Relaxed structures: Rb2TaNbO6

Hydrostatic pressure was applied to Rb2TaNbO6. The atoms and the lattice relaxed at each pressure.

Rb2TaNbO6 (Pmm2), unstable to distortion according to a learned potential, relaxed in PBE (SIESTA):
{"group": "Pmm2", "cell": {"a": 4.028, "b": 5.861, "c": 5.891}, "sites": [["Nb", "1a", 0, 0, 0.0058], ["O", "1c", 0.5, 0, 0.9692], ["O", "1d", 0.5, 0.5, 0.4665], ["O", "2g", 0, 0.243, 0.2169], ["O", "2g", 0, 0.2579, 0.7158], ["Rb", "1c", 0.5, 0, 0.4879], ["Rb", "1d", 0.5, 0.5, 0.985], ["Ta", "1b", 0, 0.5, 0.5041]]}

Rb2TaNbO6 (Pmm2), at 5 GPa, relaxed in r2SCAN (VASP):
{"group": "Pmm2", "cell": {"a": 3.992, "b": 5.702, "c": 5.713}, "sites": [["Nb", "1a", 0, 0, 0.9969], ["O", "1c", 0.5, 0, 0.9726], ["O", "1d", 0.5, 0.5, 0.4703], ["O", "2g", 0, 0.2472, 0.2209], ["O", "2g", 0, 0.2529, 0.7208], ["Rb", "1c", 0.5, 0, 0.4839], ["Rb", "1d", 0.5, 0.5, 0.9817], ["Ta", "1b", 0, 0.5, 0.4953]]}

Rb2TaNbO6 (Pmm2), at 5 GPa, relaxed in PBEsol (GPAW):
{"group": "Pmm2", "cell": {"a": 3.981, "b": 5.669, "c": 5.676}, "sites": [["Nb", "1a", 0, 0, 0.9947], ["O", "1c", 0.5, 0, 0.9734], ["O", "1d", 0.5, 0.5, 0.4705], ["O", "2g", 0, 0.2479, 0.2215], ["O", "2g", 0, 0.2512, 0.7224], ["Rb", "1c", 0.5, 0, 0.4835], ["Rb", "1d", 0.5, 0.5, 0.9811], ["Ta", "1b", 0, 0.5, 0.4929]]}

Rb2TaNbO6 (Pmm2), at 5 GPa, relaxed in PBE (SIESTA):
{"group": "Pmm2", "cell": {"a": 4.016, "b": 5.741, "c": 5.752}, "sites": [["Nb", "1a", 0, 0, 0.9972], ["O", "1c", 0.5, 0, 0.9721], ["O", "1d", 0.5, 0.5, 0.4703], ["O", "2g", 0, 0.2476, 0.2211], ["O", "2g", 0, 0.2531, 0.7203], ["Rb", "1c", 0.5, 0, 0.4838], ["Rb", "1d", 0.5, 0.5, 0.9818], ["Ta", "1b", 0, 0.5, 0.496]]}

Rb2TaNbO6 (Pmm2), at 10 GPa, relaxed in r2SCAN (VASP):
{"group": "Pmm2", "cell": {"a": 3.973, "b": 5.638, "c": 5.642}, "sites": [["Nb", "1a", 0, 0, 0.99], ["O", "1c", 0.5, 0, 0.9746], ["O", "1d", 0.5, 0.5, 0.4733], ["O", "2g", 0, 0.2492, 0.2238], ["O", "2g", 0, 0.2507, 0.7239], ["Rb", "1c", 0.5, 0, 0.4815], ["Rb", "1d", 0.5, 0.5, 0.9802], ["Ta", "1b", 0, 0.5, 0.4891]]}

Rb2TaNbO6 (Pmm2), at 10 GPa, relaxed in PBEsol (GPAW):
{"group": "Pmm2", "cell": {"a": 3.959, "b": 5.612, "c": 5.615}, "sites": [["Nb", "1a", 0, 0, 0.9888], ["O", "1c", 0.5, 0, 0.9749], ["O", "1d", 0.5, 0.5, 0.4732], ["O", "2g", 0, 0.2493, 0.2239], ["O", "2g", 0, 0.2496, 0.7251], ["Rb", "1c", 0.5, 0, 0.4814], ["Rb", "1d", 0.5, 0.5, 0.9799], ["Ta", "1b", 0, 0.5, 0.4877]]}

Rb2TaNbO6 (Pmm2), at 10 GPa, relaxed in PBE (SIESTA):
{"group": "Pmm2", "cell": {"a": 3.995, "b": 5.67, "c": 5.675}, "sites": [["Nb", "1a", 0, 0, 0.9899], ["O", "1c", 0.5, 0, 0.9742], ["O", "1d", 0.5, 0.5, 0.4733], ["O", "2g", 0, 0.2497, 0.2241], ["O", "2g", 0, 0.2509, 0.7236], ["Rb", "1c", 0.5, 0, 0.4814], ["Rb", "1d", 0.5, 0.5, 0.9803], ["Ta", "1b", 0, 0.5, 0.4894]]}

Rb2TaNbO6 (Pmm2), at 20 GPa, relaxed in r2SCAN (VASP):
{"group": "Pmm2", "cell": {"a": 3.929, "b": 5.556, "c": 5.556}, "sites": [["Nb", "1a", 0, 0, 0.9781], ["O", "1c", 0.5, 0, 0.9785], ["O", "1d", 0.5, 0.5, 0.4785], ["O", "2g", 0, 0.2498, 0.2283], ["O", "2g", 0, 0.2498, 0.7287], ["Rb", "1c", 0.5, 0, 0.4783], ["Rb", "1d", 0.5, 0.5, 0.9784], ["Ta", "1b", 0, 0.5, 0.4781]]}

Rb2TaNbO6 (Pmm2), at 20 GPa, relaxed in PBEsol (GPAW):
{"group": "Pmm2", "cell": {"a": 3.913, "b": 5.533, "c": 5.533}, "sites": [["Nb", "1a", 0, 0, 0.9781], ["O", "1c", 0.5, 0, 0.9785], ["O", "1d", 0.5, 0.5, 0.4786], ["O", "2g", 0, 0.2493, 0.2278], ["O", "2g", 0, 0.2494, 0.7292], ["Rb", "1c", 0.5, 0, 0.4783], ["Rb", "1d", 0.5, 0.5, 0.9784], ["Ta", "1b", 0, 0.5, 0.4781]]}

Rb2TaNbO6 (Pmm2), at 20 GPa, relaxed in PBE (SIESTA):
{"group": "Pmm2", "cell": {"a": 3.946, "b": 5.584, "c": 5.583}, "sites": [["Nb", "1a", 0, 0, 0.9778], ["O", "1c", 0.5, 0, 0.9787], ["O", "1d", 0.5, 0.5, 0.4787], ["O", "2g", 0, 0.2501, 0.2287], ["O", "2g", 0, 0.2502, 0.7284], ["Rb", "1c", 0.5, 0, 0.4784], ["Rb", "1d", 0.5, 0.5, 0.9784], ["Ta", "1b", 0, 0.5, 0.4778]]}
